Relaxed structures: Mg2TiSiO6

Biaxial strain was applied to Mg2TiSiO6 in the (10-10) plane. Positive strain is tensile. Indices refer to the conventional cell of the ordered crystal (R3). The atoms and the rest of the lattice relaxed, so that the only stress is the imposed one.

Mg2TiSiO6 (R3), -1.6% biaxial strain in the (10-10) plane, relaxed in r2SCAN (VASP):
10
Lattice="-4.4467 -2.4187 1.4435 -4.4467 2.418 1.4423 -4.4383 0.0007 -2.8596" pbc="T T T"
O -7.719 -0.926 -1.606
O -5.667 1.009 -1.438
O -5.67 -1.729 -0.169
Si -11.301 -0.003 0.031
Mg -8.51 -0.012 0.008
Mg -4.726 0.007 0.02
Ti -1.951 0.006 -0.011
O -7.719 1.826 -0.008
O -5.665 0.716 1.65
O -7.728 -0.894 1.655

Mg2TiSiO6 (R3), -1.6% biaxial strain in the (10-10) plane, relaxed in PBE (VASP):
10
Lattice="-4.4986 -2.4417 1.4587 -4.4986 2.4409 1.4572 -4.4888 0.0008 -2.8852" pbc="T T T"
O -7.806 -0.935 -1.622
O -5.735 1.019 -1.459
O -5.739 -1.751 -0.163
Si -11.435 -0.003 0.035
Mg -8.599 -0.012 0.01
Mg -4.786 0.008 0.022
Ti -1.973 0.006 -0.011
O -7.806 1.844 -0.005
O -7.816 -0.906 1.674
O -5.734 0.731 1.67

Mg2TiSiO6 (R3), -0.8% biaxial strain in the (10-10) plane, relaxed in r2SCAN (VASP):
10
Lattice="-4.4815 -2.4382 1.4314 -4.4815 2.4379 1.4308 -4.477 0.0004 -2.8481" pbc="T T T"
O -7.778 -0.937 -1.602
O -5.715 1.021 -1.439
O -5.717 -1.747 -0.171
Si -11.391 -0.001 0.016
Mg -8.584 -0.006 0.004
Mg -4.764 0.004 0.011
Ti -1.974 0.003 -0.005
O -7.779 1.841 -0.014
O -7.784 -0.903 1.638
O -5.714 0.724 1.633

Mg2TiSiO6 (R3), -0.8% biaxial strain in the (10-10) plane, relaxed in PBE (VASP):
10
Lattice="-4.5336 -2.4614 1.4458 -4.5336 2.4609 1.445 -4.5285 0.0005 -2.8743" pbc="T T T"
O -7.866 -0.946 -1.618
O -5.784 1.03 -1.461
O -5.786 -1.77 -0.165
Si -11.526 -0.002 0.018
Mg -8.673 -0.006 0.006
Mg -4.826 0.004 0.012
Ti -1.995 0.003 -0.005
O -7.866 1.861 -0.012
O -7.872 -0.914 1.655
O -5.784 0.74 1.652

Mg2TiSiO6 (R3), +0.8% biaxial strain in the (10-10) plane, relaxed in r2SCAN (VASP):
10
Lattice="-4.5506 -2.4772 1.4061 -4.5506 2.4776 1.4069 -4.5556 -0.0004 -2.8292" pbc="T T T"
O -7.898 -0.958 -1.596
O -5.813 1.043 -1.446
O -5.811 -1.784 -0.177
Si -11.57 0.002 -0.018
Mg -8.728 0.005 -0.005
Mg -4.843 -0.004 -0.012
Ti -2.02 -0.002 0.005
O -7.897 1.875 -0.029
O -7.892 -0.917 1.601
O -5.813 0.741 1.597

Mg2TiSiO6 (R3), +0.8% biaxial strain in the (10-10) plane, relaxed in PBE (VASP):
10
Lattice="-4.603 -2.5006 1.4183 -4.603 2.5011 1.4192 -4.609 -0.0005 -2.8569" pbc="T T T"
O -7.988 -0.966 -1.616
O -5.884 1.05 -1.47
O -5.881 -1.809 -0.175
Si -11.707 0.002 -0.021
Mg -8.818 0.005 -0.007
Mg -4.906 -0.004 -0.013
Ti -2.041 -0.002 0.005
O -7.987 1.895 -0.03
O -7.98 -0.928 1.615
O -5.884 0.756 1.614

Mg2TiSiO6 (R3), +1.6% biaxial strain in the (10-10) plane, relaxed in r2SCAN (VASP):
10
Lattice="-4.5848 -2.4966 1.3925 -4.5847 2.4975 1.3941 -4.5956 -0.001 -2.822" pbc="T T T"
O -7.958 -0.968 -1.596
O -5.862 1.052 -1.452
O -5.858 -1.804 -0.183
Si -11.659 0.003 -0.039
Mg -8.799 0.01 -0.012
Mg -4.884 -0.008 -0.024
Ti -2.043 -0.004 0.009
O -7.957 1.893 -0.039
O -7.944 -0.923 1.581
O -5.863 0.75 1.577

Mg2TiSiO6 (R3), +1.6% biaxial strain in the (10-10) plane, relaxed in PBE (VASP):
10
Lattice="-4.6372 -2.5201 1.4034 -4.6372 2.5213 1.4053 -4.6502 -0.0011 -2.8508" pbc="T T T"
O -8.049 -0.976 -1.617
O -5.935 1.059 -1.477
O -5.929 -1.829 -0.183
Si -11.797 0.004 -0.044
Mg -8.889 0.01 -0.016
Mg -4.948 -0.008 -0.027
Ti -2.064 -0.004 0.009
O -8.047 1.914 -0.04
O -8.033 -0.933 1.593
O -5.933 0.765 1.592

Mg2TiSiO6 (R3), +1.6% biaxial strain in the (10-10) plane, other dimensions held, relaxed in r2SCAN (VASP):
10
Lattice="-4.5884 -2.497 1.419 -4.5884 2.497 1.419 -4.5884 0 -2.8379" pbc="T T T"
O -7.951 -0.967 -1.596
O -5.86 1.052 -1.453
O -5.86 -1.806 -0.167
Si -11.659 0.002 -0.005
Mg -8.796 0.005 0.006
Mg -4.891 -0.005 -0.006
Ti -2.042 -0.003 0.008
O -7.954 1.893 -0.023
O -7.949 -0.924 1.619
O -5.865 0.752 1.616

Mg2TiSiO6 (R3), +1.6% biaxial strain in the (10-10) plane, other dimensions held, relaxed in PBE (VASP):
10
Lattice="-4.6415 -2.5207 1.4324 -4.6415 2.5207 1.4324 -4.6415 0 -2.8648" pbc="T T T"
O -8.041 -0.975 -1.614
O -5.931 1.06 -1.476
O -5.931 -1.831 -0.163
Si -11.798 0.003 -0.005
Mg -8.885 0.006 0.006
Mg -4.954 -0.005 -0.006
Ti -2.063 -0.003 0.009
O -8.044 1.913 -0.021
O -8.039 -0.934 1.636
O -5.937 0.767 1.634
